Relaxed structures: Sc3Ru2Ni

In Sc3Ru2Ni, every Ni atom was replaced by Cu, Pt or Au. Each began in the structure of Sc3Ru2Ni, and the atoms and the lattice relaxed within its symmetry.

Sc3Ru2Ni (Cmmm), relaxed in PBEsol:
{"group": "Cmmm", "cell": {"a": 4.452, "b": 13.266, "c": 3.178}, "sites": [["Ni", "2c", 0, 0.5, 0.5], ["Ru", "4j", 0, 0.1645, 0.5], ["Sc", "2a", 0, 0, 0], ["Sc", "4i", 0, 0.332, 0]]}

Sc3Ru2Ni (Cmmm), relaxed in r2SCAN+rVV10:
{"group": "Cmmm", "cell": {"a": 4.471, "b": 13.337, "c": 3.196}, "sites": [["Ni", "2c", 0, 0.5, 0.5], ["Ru", "4j", 0, 0.1643, 0.5], ["Sc", "2a", 0, 0, 0], ["Sc", "4i", 0, 0.332, 0]]}

Sc3Ru2Cu (Cmmm), relaxed in PBEsol:
{"group": "Cmmm", "cell": {"a": 4.49, "b": 13.335, "c": 3.215}, "sites": [["Cu", "2c", 0, 0.5, 0.5], ["Ru", "4j", 0, 0.164, 0.5], ["Sc", "2a", 0, 0, 0], ["Sc", "4i", 0, 0.3288, 0]]}

Sc3Ru2Cu (Cmmm), relaxed in r2SCAN+rVV10:
{"group": "Cmmm", "cell": {"a": 4.505, "b": 13.396, "c": 3.238}, "sites": [["Cu", "2c", 0, 0.5, 0.5], ["Ru", "4j", 0, 0.1638, 0.5], ["Sc", "2a", 0, 0, 0], ["Sc", "4i", 0, 0.3287, 0]]}

Sc3Ru2Pt (Cmmm), relaxed in PBEsol:
{"group": "Cmmm", "cell": {"a": 4.5, "b": 13.403, "c": 3.226}, "sites": [["Pt", "2c", 0, 0.5, 0.5], ["Ru", "4j", 0, 0.1652, 0.5], ["Sc", "2a", 0, 0, 0], ["Sc", "4i", 0, 0.3288, 0]]}

Sc3Ru2Pt (Cmmm), relaxed in r2SCAN+rVV10:
{"group": "Cmmm", "cell": {"a": 4.52, "b": 13.47, "c": 3.243}, "sites": [["Pt", "2c", 0, 0.5, 0.5], ["Ru", "4j", 0, 0.1652, 0.5], ["Sc", "2a", 0, 0, 0], ["Sc", "4i", 0, 0.3289, 0]]}

Sc3Ru2Au (Cmmm), relaxed in PBEsol:
{"group": "Cmmm", "cell": {"a": 4.552, "b": 13.444, "c": 3.275}, "sites": [["Au", "2c", 0, 0.5, 0.5], ["Ru", "4j", 0, 0.1647, 0.5], ["Sc", "2a", 0, 0, 0], ["Sc", "4i", 0, 0.3253, 0]]}

Sc3Ru2Au (Cmmm), relaxed in r2SCAN+rVV10:
{"group": "Cmmm", "cell": {"a": 4.57, "b": 13.514, "c": 3.292}, "sites": [["Au", "2c", 0, 0.5, 0.5], ["Ru", "4j", 0, 0.1646, 0.5], ["Sc", "2a", 0, 0, 0], ["Sc", "4i", 0, 0.3253, 0]]}

Sc3Ru2Pt (Cmmm), held on the lattice of Sc3Ru2Ni, relaxed in r2SCAN:
{"group": "Cmmm", "cell": {"a": 4.487, "b": 13.382, "c": 3.206}, "sites": [["Pt", "2c", 0, 0.5, 0.5], ["Ru", "4j", 0, 0.1652, 0.5], ["Sc", "2a", 0, 0, 0], ["Sc", "4i", 0, 0.3288, 0]]}

Sc3Ru2Pt (Cmmm), held on the lattice of Sc3Ru2Ni, relaxed in PBEsol:
{"group": "Cmmm", "cell": {"a": 4.452, "b": 13.265, "c": 3.178}, "sites": [["Pt", "2c", 0, 0.5, 0.5], ["Ru", "4j", 0, 0.1651, 0.5], ["Sc", "2a", 0, 0, 0], ["Sc", "4i", 0, 0.3289, 0]]}

Sc3Ru2Pt (Cmmm), held on the lattice of Sc3Ru2Ni, relaxed in r2SCAN+rVV10:
{"group": "Cmmm", "cell": {"a": 4.472, "b": 13.337, "c": 3.195}, "sites": [["Pt", "2c", 0, 0.5, 0.5], ["Ru", "4j", 0, 0.1651, 0.5], ["Sc", "2a", 0, 0, 0], ["Sc", "4i", 0, 0.3289, 0]]}
